Relaxed structures: InTaO4

Films of InTaO4 with (001) faces were cut to different thicknesses. Each has the bulk's composition, and bare surfaces. The in-plane lattice was held at the bulk's, and all atoms relaxed.

InTaO4 (P2/c), relaxed in PBEsol (Quantum ESPRESSO):
{"group": "P2/c", "cell": {"a": 4.831, "b": 5.796, "c": 5.159, "beta": 91.28}, "sites": [["In", "2f", 0.5, 0.3238, 0.75], ["O", "4g", 0.215, 0.1026, 0.9355], ["O", "4g", 0.2601, 0.3801, 0.4013], ["Ta", "2e", 0, 0.1718, 0.25]]}

The (001) surface of InTaO4 (P2/c), 5.2 Å film, relaxed in PBEsol (Quantum ESPRESSO):
12
Lattice="4.8311 0 0 0 5.7962 0 0 0 17.5031" pbc="T T F"
O 3.688 5.393 6.608
O 3.723 2.396 6.654
Ta 4.521 1.009 7.526
In 2.619 3.884 7.527
O 1.326 2.059 7.987
O 0.97 5.028 8.278
O 3.747 0.768 9.225
O 3.391 3.737 9.516
In 2.099 1.912 9.976
Ta 0.196 4.787 9.977
O 0.994 3.401 10.849
O 1.029 0.403 10.895

The (001) surface of InTaO4 (P2/c), 7.8 Å film, relaxed in PBEsol (Quantum ESPRESSO):
18
Lattice="4.8311 0 0 0 5.7962 0 0 0 20.0871" pbc="T T F"
O 3.648 5.336 6.615
O 3.737 2.333 6.691
In 2.475 3.831 7.442
Ta 4.574 0.925 7.505
O 1.323 2.078 8.07
O 0.953 5.119 8.37
O 3.729 0.662 9.176
O 3.503 3.596 9.305
In 2.33 1.948 10.044
Ta 4.746 4.789 10.044
O 1.157 3.596 10.782
O 0.931 0.662 10.911
O 3.707 5.119 11.717
O 3.337 2.078 12.018
Ta 0.086 0.925 12.582
In 2.185 3.831 12.645
O 0.923 2.333 13.396
O 1.013 5.336 13.472

The (001) surface of InTaO4 (P2/c), 10.3 Å film, relaxed in PBEsol (Quantum ESPRESSO):
24
Lattice="4.8311 0 0 0 5.7962 0 0 0 22.6712" pbc="T T F"
O 3.686 5.358 6.599
O 3.707 2.354 6.678
Ta 4.555 0.965 7.509
In 2.522 3.879 7.468
O 1.299 2.135 8.052
O 0.985 5.165 8.378
O 3.722 0.698 9.173
O 3.517 3.631 9.334
In 2.213 1.932 9.994
Ta 4.822 4.811 10.044
O 1.176 3.607 10.859
O 0.916 0.606 10.994
O 3.688 5.19 11.677
O 3.427 2.189 11.812
Ta 4.612 0.985 12.627
In 2.391 3.864 12.677
O 1.086 2.166 13.337
O 0.882 5.098 13.498
O 3.619 0.631 14.293
O 3.304 3.661 14.619
In 2.082 1.917 15.203
Ta 0.048 4.831 15.162
O 0.897 3.442 15.993
O 0.917 0.438 16.072
